Crystal record: Ru3Co4Ni (Pm)

Ru3Co4Ni was modelled from Rh3Co4Ni (Pm; itself made from Co by substitution) by replacing Rh by Ru.

Structure relaxed by PBEsol in the program Quantum ESPRESSO. Also run on that structure: r2SCAN (VASP) and SOGGA (VASP). Relaxed separately: the machine-learned potential MACE-MPA-0.

Computing times, on virtual CPUs of a shared Intel Xeon server
Method | k-points | One run
PBEsol (Quantum ESPRESSO) | 7×14×5 | 21 min on 16 CPUs
SOGGA (VASP) | 7×14×5 | not given
r2SCAN (VASP) | 7×14×5 | not given
MACE-MPA-0 | n/a | under 1 s on 1 CPU
One run is the wall time to compute the 8-atom cell from scratch, at fixed geometry with those k-points, plus any analysis of its bands, orbitals and charges, which differs between methods.

SOGGA is a GGA for solids, which keeps the gradient expansion to second order. The density of states is a broadened average over interpolated bands, and can be 20% or more from the value at the Fermi level itself. The spins were started parallel, and another order may lie lower.

The crystal is monoclinic, Pm (No. 6), with a = 5.043 Å, b = 2.573 Å, c = 7.090 Å, β = 90.0°. Its sites are Co 1a (0.005, 0, 0.499), 1a (0.486, 0, 0.499), 1b (0.257, 1/2, 0.257), 1a (0.494, 0, 0.001); Ni 1b (0.256, 1/2, 0.744); Ru 1a (0.004, 0, 0.000), 1b (0.749, 1/2, 0.745), 1b (0.749, 1/2, 0.255).

At 0 K, MACE-MPA-0 finds no imaginary vibration in a supercell of 64 atoms. In PBEsol it is unstable against its elements.

Property | Method and value
Formation energy (eV/atom) | PBEsol gives 0.159, MACE-MPA-0 gives 0.158
Spin moment per atom (μB) | PBEsol gives 0.62, r2SCAN gives 1.04, SOGGA gives 0.51
Volume per atom (Å³) | PBEsol gives 11.50, MACE-MPA-0 gives 12.18
Bulk modulus (GPa) | MACE-MPA-0 gives 228
Density of states at E_F (states/eV per atom) | PBEsol gives 1.36, r2SCAN gives 1.15, SOGGA gives 1.40

It has no band gap in PBEsol, and the states at the Fermi level are mainly Co d and Ru d.